Relaxed structures: Cu4MnSe4

One point defect at a time was put into Cu4MnSe4: Mn vacancy; Cu interstitial. The perfect cell has 36 atoms. Its lattice was held, and the atoms relaxed.

Cu4MnSe4 (I-42m), spin-polarized, relaxed in PBEsol:
{"group": "I-42m", "cell": {"a": 5.49, "c": 11.103}, "sites": [["Cu", "4c", 0, 0.5, 0], ["Cu", "4e", 0, 0, 0.2418], ["Mn", "2a", 0, 0, 0], ["Se", "8i", 0.2449, 0.2449, 0.3747]]}

A neutral Mn vacancy in Cu4MnSe4 (I-42m), 36-atom cell, spin-polarized, relaxed in r2SCAN:
{"group": "I-4m2", "cell": {"a": 7.877, "c": 22.504}, "sites": [["Cu", "4e", 0, 0, 0.1175], ["Cu", "4e", 0, 0, 0.3787], ["Cu", "4f", 0, 0.5, 0.1291], ["Cu", "4f", 0, 0.5, 0.623], ["Cu", "8g", 0.244, 0.244, 0], ["Cu", "8h", 0.2495, 0.2505, 0.75], ["Mn", "2b", 0, 0, 0.5], ["Mn", "2c", 0, 0.5, 0.25], ["Mn", "2d", 0, 0.5, 0.75], ["Se", "8i", 0, 0.2419, 0.1866], ["Se", "8i", 0, 0.2466, 0.6857], ["Se", "8i", 0, 0.2525, 0.9383], ["Se", "8i", 0, 0.2566, 0.4377]]}

A neutral Mn vacancy in Cu4MnSe4 (I-42m), 36-atom cell, spin-polarized, relaxed in PBEsol:
{"group": "I-4m2", "cell": {"a": 7.764, "c": 22.206}, "sites": [["Cu", "4e", 0, 0, 0.1177], ["Cu", "4e", 0, 0, 0.3792], ["Cu", "4f", 0, 0.5, 0.1291], ["Cu", "4f", 0, 0.5, 0.6252], ["Cu", "8g", 0.2459, 0.2459, 0], ["Cu", "8h", 0.2498, 0.2502, 0.25], ["Mn", "2b", 0, 0, 0.5], ["Mn", "2c", 0, 0.5, 0.25], ["Mn", "2d", 0, 0.5, 0.75], ["Se", "8i", 0, 0.2438, 0.1869], ["Se", "8i", 0, 0.2472, 0.687], ["Se", "8i", 0, 0.2545, 0.938], ["Se", "8i", 0, 0.2549, 0.4382]]}

A neutral Cu interstitial in Cu4MnSe4 (I-42m), 36-atom cell, spin-polarized, relaxed in r2SCAN:
{"group": "I-4", "cell": {"a": 7.877, "c": 22.504}, "sites": [["Cu", "2c", 0, 0.5, 0.25], ["Cu", "4e", 0, 0, 0.1166], ["Cu", "4e", 0, 0, 0.3742], ["Cu", "4f", 0, 0.5, 0.1246], ["Cu", "4f", 0, 0.5, 0.626], ["Cu", "8g", 0.2462, 0.7513, 0.4964], ["Cu", "8g", 0.2464, 0.752, 0.7547], ["Mn", "8g", 0.2477, 0.2502, 0.6243], ["Se", "8g", 0.0046, 0.2555, 0.9398], ["Se", "8g", 0.0057, 0.75, 0.6884], ["Se", "8g", 0.0075, 0.2488, 0.4376], ["Se", "8g", 0.0101, 0.7576, 0.1865]]}

A neutral Cu interstitial in Cu4MnSe4 (I-42m), 36-atom cell, spin-polarized, relaxed in PBEsol:
{"group": "I-4", "cell": {"a": 7.764, "c": 22.206}, "sites": [["Cu", "2c", 0, 0.5, 0.25], ["Cu", "4e", 0, 0, 0.1153], ["Cu", "4e", 0, 0, 0.3737], ["Cu", "4f", 0, 0.5, 0.1259], ["Cu", "4f", 0, 0.5, 0.6266], ["Cu", "8g", 0.2443, 0.2482, 0.245], ["Cu", "8g", 0.2446, 0.752, 0.4961], ["Mn", "8g", 0.2474, 0.2505, 0.6243], ["Se", "8g", 0.0032, 0.2577, 0.94], ["Se", "8g", 0.0038, 0.7501, 0.6887], ["Se", "8g", 0.0075, 0.2489, 0.4366], ["Se", "8g", 0.0107, 0.7604, 0.1853]]}
